Relaxed structures: SiSe2

Biaxial strain was applied to SiSe2 in the (100) plane. Positive strain is tensile. The atoms and the rest of the lattice relaxed, so that the only stress is the imposed one.

SiSe2 (Ibam), relaxed in LDA (CP2K):
{"group": "Ibam", "cell": {"a": 5.963, "b": 9.092, "c": 5.828}, "sites": [["Se", "8j", 0.2191, 0.1284, 0], ["Si", "4a", 0, 0, 0.25]]}

SiSe2 (Ibam), -0.5% biaxial strain in the (100) plane, relaxed in r2SCAN+D3(BJ) (VASP):
{"group": "Ibam", "cell": {"a": 5.962, "b": 9.623, "c": 5.81}, "sites": [["Se", "8j", 0.2156, 0.1243, 0], ["Si", "4a", 0, 0, 0.25]]}

SiSe2 (Ibam), -0.5% biaxial strain in the (100) plane, relaxed in rev-vdW-DF2 (VASP):
{"group": "Ibam", "cell": {"a": 5.992, "b": 9.37, "c": 5.864}, "sites": [["Se", "8j", 0.2202, 0.1274, 0], ["Si", "4a", 0, 0, 0.25]]}

SiSe2 (Ibam), -0.5% biaxial strain in the (100) plane, relaxed in LDA (CP2K):
{"group": "Ibam", "cell": {"a": 5.982, "b": 9.046, "c": 5.799}, "sites": [["Se", "8j", 0.2191, 0.1291, 0], ["Si", "4a", 0, 0, 0.25]]}

SiSe2 (Ibam), +0.5% biaxial strain in the (100) plane, relaxed in r2SCAN+D3(BJ) (VASP):
{"group": "Ibam", "cell": {"a": 5.926, "b": 9.72, "c": 5.868}, "sites": [["Se", "8j", 0.2154, 0.123, 0], ["Si", "4a", 0, 0, 0.25]]}

SiSe2 (Ibam), +0.5% biaxial strain in the (100) plane, relaxed in rev-vdW-DF2 (VASP):
{"group": "Ibam", "cell": {"a": 5.959, "b": 9.464, "c": 5.923}, "sites": [["Se", "8j", 0.2198, 0.1261, 0], ["Si", "4a", 0, 0, 0.25]]}

SiSe2 (Ibam), +0.5% biaxial strain in the (100) plane, relaxed in LDA (CP2K):
{"group": "Ibam", "cell": {"a": 5.945, "b": 9.137, "c": 5.857}, "sites": [["Se", "8j", 0.2191, 0.1276, 0], ["Si", "4a", 0, 0, 0.25]]}

SiSe2 (Ibam), +1% biaxial strain in the (100) plane, relaxed in r2SCAN+D3(BJ) (VASP):
{"group": "Ibam", "cell": {"a": 5.907, "b": 9.768, "c": 5.898}, "sites": [["Se", "8j", 0.2152, 0.1223, 0], ["Si", "4a", 0, 0, 0.25]]}

SiSe2 (Ibam), +1% biaxial strain in the (100) plane, relaxed in rev-vdW-DF2 (VASP):
{"group": "Ibam", "cell": {"a": 5.941, "b": 9.511, "c": 5.953}, "sites": [["Se", "8j", 0.2197, 0.3746, 0], ["Si", "4b", 0, 0.5, 0.25]]}

SiSe2 (Ibam), +1% biaxial strain in the (100) plane, relaxed in LDA (CP2K):
{"group": "Ibam", "cell": {"a": 5.927, "b": 9.182, "c": 5.886}, "sites": [["Se", "8j", 0.2191, 0.1269, 0], ["Si", "4a", 0, 0, 0.25]]}

SiSe2 (Ibam), +1% biaxial strain in the (100) plane, other dimensions held, relaxed in r2SCAN+D3(BJ) (VASP):
{"group": "Ibam", "cell": {"a": 5.944, "b": 9.768, "c": 5.898}, "sites": [["Se", "8j", 0.214, 0.1223, 0], ["Si", "4a", 0, 0, 0.25]]}

SiSe2 (Ibam), +1% biaxial strain in the (100) plane, other dimensions held, relaxed in rev-vdW-DF2 (VASP):
{"group": "Ibam", "cell": {"a": 5.968, "b": 9.511, "c": 5.953}, "sites": [["Se", "8j", 0.2188, 0.1254, 0], ["Si", "4a", 0, 0, 0.25]]}

SiSe2 (Ibam), +1% biaxial strain in the (100) plane, other dimensions held, relaxed in LDA (CP2K):
{"group": "Ibam", "cell": {"a": 5.963, "b": 9.182, "c": 5.886}, "sites": [["Se", "8j", 0.2178, 0.127, 0], ["Si", "4a", 0, 0, 0.25]]}
